Trigonal HfCr3C2N2 from first principles

This crystal was built from HfTi3C2N2 (R-3m; itself made from TiN by substitution) by replacing Ti by Cr.

PBEsol: plane-wave DFT (our DFT code), gave the structure
HSE06: hybrid DFT (our DFT code), relaxed for itself

Computing times, on virtual CPUs of a shared Intel Xeon server
Method | k-points | One run
PBEsol (our DFT code) | 13×13×13 | 1.8 min on 2 CPUs
r2SCAN (our DFT code) | 13×13×13 | 84 s on 2 CPUs
HSE06 (our DFT code) | 11×11×11 | 69 s on 16 CPUs
HISS (our DFT code) | 11×11×11 | 85 s on 16 CPUs
One run is the wall time to compute the 8-atom cell from scratch, at fixed geometry with those k-points, plus any analysis of its bands, orbitals and charges, which differs between methods.

A machine-learned potential finds that this structure, once disturbed, distorts and gains at least 24 meV per atom. The formation energy's elemental references include diamond-cubic C. HSE06 tends to make a metal's bands too wide and its moments too large, so a GGA is often nearer to measurement. Bulk HfCr3C2N2 was computed with parallel spins. At its relaxed geometry under PBEsol, the lower of two antiparallel starts ends about 55 meV per magnetic atom lower, so the moment, gap and stability given are not the ground state's.

The crystal is trigonal (R-3m). Its primitive cell in POSCAR format:
HfCr3C2N2
1.0
3.0098 0 0
-1.5049 -2.6066 0
0 1.7377 -9.5498
C N Cr Hf
2 2 3 1
Direct
0.6171 0.2341 0.8512
0.3829 0.7659 0.1488
0.1288 0.2576 0.3864
0.8712 0.7424 0.6136
0.2476 0.4951 0.7427
0.7524 0.5049 0.2573
0.5 0 0.5
0 0 0

Method | Formation energy (eV/atom) | Spin moment per atom (μB) | Volume per atom (Å³) | Bulk modulus (GPa)
PBEsol | −0.380 | 0.72 | 9.37 | 204
HSE06 | n/a | 0.99 | n/a | n/a

It has no band gap in PBEsol, and the states at the Fermi level are mainly Cr d. It has none in HSE06 or HISS either. In Quantum ESPRESSO, PBEsol converged to another spin state. LDA in the program VASP disagrees on the spin moment per atom, giving 0.31 μB. Local-orbital PBEsol in the program CP2K has no result, as it didn't converge within the allowed steps.

At 0 K, PBEsol finds no imaginary vibration at the zone centre, though the machine-learned potential PET-OMat-S finds it unstable against strain.